EuNi2GaSi (I4mm)

This crystal was modelled from BaNi2GeSn (I4mm; itself made from CeNi2Ge2 by substitution) by replacing Sn by Si, then replacing Ge by Ga, then replacing Ba by Eu.

How was it computed?
The geometry is from PBE (VASP, 500 eV cutoff) under symmetry constraints. Values from the machine-learned potential PET-OMat-S follow a separate relaxation.

Computing times, on virtual CPUs of a shared server
Method | k-points | One run
PBE (VASP) | 9×9×9 | 6.6 min on 6 CPUs
PET-OMat-S | n/a | under 1 s on 1 CPU
One run is the wall time to compute the 5-atom cell from scratch, at fixed geometry with those k-points, plus any analysis of its bands, orbitals and charges, which differs between methods.

The density of states is a broadened average over interpolated bands, and can be 20% or more from the value at the Fermi level itself. The orbitals' densities at the program's own Fermi level add up to more than the PBE density of states. Two such values in three are over 10% too low, and some by half. PBE: Without U the 4f levels lie too near the Fermi level. Bulk EuNi2GaSi was computed with parallel spins. At its relaxed geometry under PBE, one antiparallel start ends within 15 meV per magnetic atom, so the true order is left open.

Where are the atoms?
data_EuNi2GaSi
_symmetry_space_group_name_H-M 'I4mm'
_symmetry_Int_Tables_number 107
_cell_length_a 4.094
_cell_length_b 4.094
_cell_length_c 9.97
_cell_angle_alpha 90
_cell_angle_beta 90
_cell_angle_gamma 90
loop_
_atom_site_label
_atom_site_fract_x
_atom_site_fract_y
_atom_site_fract_z
Ni1 0 0.5 0.2566
Ga1 0 0 0.6285
Si1 0 0 0.361
Eu1 0 0 0.9972

What is known of its stability?
At 0 K, PET-OMat-S finds no imaginary vibration in a supercell of 40 atoms.

What does the calculation predict?
Property | PBE | PET-OMat-S
Formation energy (eV/atom) | −0.591 | −0.581
Spin moment per atom (μB) | 1.39 | n/a
Volume per atom (Å³) | 16.71 | 16.57
Bulk modulus (GPa) | n/a | 91
Density of states at E_F (states/eV per atom) | 1.26 | n/a

It has no band gap in PBE, and the states at the Fermi level are mainly Eu f and Ni d.